Relaxed structures: SnGe2SeTe2

In SnGe2SeTe2, one Ge atom in 8 (3-fold site) was replaced by Ga or Sb. All runs used one cell of 24 atoms, in which the atoms and the lattice relaxed.

SnGe2SeTe2 (P3m1), relaxed in optB88-vdW (CP2K):
{"group": "P3m1", "cell": {"a": 4.283, "c": 11.258}, "sites": [["Ge", "1b", "1/3", "2/3", 0.3338], ["Ge", "1c", "2/3", "1/3", 0.6654], ["Se", "1b", "1/3", "2/3", 0.849], ["Sn", "1a", 0, 0, 0.9798], ["Te", "1a", 0, 0, 0.533], ["Te", "1c", "2/3", "1/3", 0.202]]}

Ga substituting for Ge (3-fold site) in SnGe2SeTe2 (P3m1), 1 in 8, relaxed in r2SCAN (VASP):
{"group": "P3m1", "cell": {"a": 8.338, "c": 11.171}, "sites": [["Ga", "1a", 0, 0, 0.3436], ["Ge", "1c", "2/3", "1/3", 0.6649], ["Ge", "3d", 0.0035, 0.5018, 0.3278], ["Ge", "3d", 0.1668, 0.3336, 0.663], ["Se", "1a", 0, 0, 0.8521], ["Se", "3d", 0.5, 0, 0.8525], ["Sn", "1b", "1/3", "2/3", 0.9884], ["Sn", "3d", 0.334, 0.167, 0.9807], ["Te", "1b", "1/3", "2/3", 0.5317], ["Te", "1c", "2/3", "1/3", 0.1999], ["Te", "3d", 0.1664, 0.3328, 0.2002], ["Te", "3d", 0.3331, 0.1666, 0.5329]]}

Ga substituting for Ge (3-fold site) in SnGe2SeTe2 (P3m1), 1 in 8, relaxed in PBE (GPAW):
{"group": "P3m1", "cell": {"a": 8.409, "c": 11.009}, "sites": [["Ga", "1a", 0, 0, 0.3471], ["Ge", "1c", "2/3", "1/3", 0.6704], ["Ge", "3d", 0.003, 0.5015, 0.3305], ["Ge", "3d", 0.167, 0.3339, 0.6657], ["Se", "1a", 0, 0, 0.8481], ["Se", "3d", 0.0001, 0.5, 0.8484], ["Sn", "1b", "1/3", "2/3", 0.9912], ["Sn", "3d", 0.334, 0.167, 0.9814], ["Te", "1b", "1/3", "2/3", 0.5299], ["Te", "1c", "2/3", "1/3", 0.1978], ["Te", "3d", 0.1665, 0.333, 0.1978], ["Te", "3d", 0.3349, 0.1674, 0.5319]]}

Ga substituting for Ge (3-fold site) in SnGe2SeTe2 (P3m1), 1 in 8, relaxed in optB88-vdW (CP2K):
{"group": "P3m1", "cell": {"a": 8.52, "c": 11.319}, "sites": [["Ga", "1a", 0, 0, 0.34], ["Ge", "1c", "2/3", "1/3", 0.6677], ["Ge", "3d", 0.0036, 0.5018, 0.3299], ["Ge", "3d", 0.1667, 0.3334, 0.6659], ["Se", "1a", 0, 0, 0.8495], ["Se", "3d", 0.0004, 0.5002, 0.8495], ["Sn", "1b", "1/3", "2/3", 0.988], ["Sn", "3d", 0.3343, 0.1672, 0.9794], ["Te", "1b", "1/3", "2/3", 0.5332], ["Te", "1c", "2/3", "1/3", 0.2008], ["Te", "3d", 0.1668, 0.3336, 0.1993], ["Te", "3d", 0.3337, 0.1668, 0.5337]]}

Sb substituting for Ge (3-fold site) in SnGe2SeTe2 (P3m1), 1 in 8, relaxed in r2SCAN (VASP):
{"group": "P3m1", "cell": {"a": 8.44, "c": 11.17}, "sites": [["Ge", "1c", "2/3", "1/3", 0.6683], ["Ge", "3d", 0.1679, 0.3358, 0.6633], ["Ge", "3d", 0.5017, 0.0034, 0.3339], ["Sb", "1a", 0, 0, 0.3335], ["Se", "1a", 0, 0, 0.8511], ["Se", "3d", 0.5015, 0.003, 0.8513], ["Sn", "1b", "1/3", "2/3", 0.9739], ["Sn", "3d", 0.3319, 0.1659, 0.9776], ["Te", "1b", "1/3", "2/3", 0.5337], ["Te", "1c", "2/3", "1/3", 0.2034], ["Te", "3d", 0.1734, 0.3469, 0.2002], ["Te", "3d", 0.3355, 0.1677, 0.5364]]}

Sb substituting for Ge (3-fold site) in SnGe2SeTe2 (P3m1), 1 in 8, relaxed in PBE (GPAW):
{"group": "P3m1", "cell": {"a": 8.509, "c": 10.992}, "sites": [["Ge", "1c", "2/3", "1/3", 0.6712], ["Ge", "3d", 0.1679, 0.3358, 0.6667], ["Ge", "3d", 0.502, 0.004, 0.3374], ["Sb", "1a", 0, 0, 0.3341], ["Se", "1a", 0, 0, 0.8478], ["Se", "3d", 0.5015, 0.0029, 0.8471], ["Sn", "1b", "1/3", "2/3", 0.9739], ["Sn", "3d", 0.332, 0.166, 0.9794], ["Te", "1b", "1/3", "2/3", 0.5322], ["Te", "1c", "2/3", "1/3", 0.2016], ["Te", "3d", 0.1734, 0.3467, 0.1985], ["Te", "3d", 0.3357, 0.1679, 0.5346]]}

Sb substituting for Ge (3-fold site) in SnGe2SeTe2 (P3m1), 1 in 8, relaxed in optB88-vdW (CP2K):
{"group": "P3m1", "cell": {"a": 8.606, "c": 11.339}, "sites": [["Ge", "1c", "2/3", "1/3", 0.6697], ["Ge", "3d", 0.1679, 0.3358, 0.6663], ["Ge", "3d", 0.5021, 0.0041, 0.3366], ["Sb", "1a", 0, 0, 0.3334], ["Se", "1a", 0, 0, 0.8483], ["Se", "3d", 0.5015, 0.0029, 0.8474], ["Sn", "1b", "1/3", "2/3", 0.9712], ["Sn", "3d", 0.3321, 0.166, 0.9771], ["Te", "1b", "1/3", "2/3", 0.5341], ["Te", "1c", "2/3", "1/3", 0.2033], ["Te", "3d", 0.1732, 0.3463, 0.2001], ["Te", "3d", 0.3353, 0.1676, 0.5365]]}
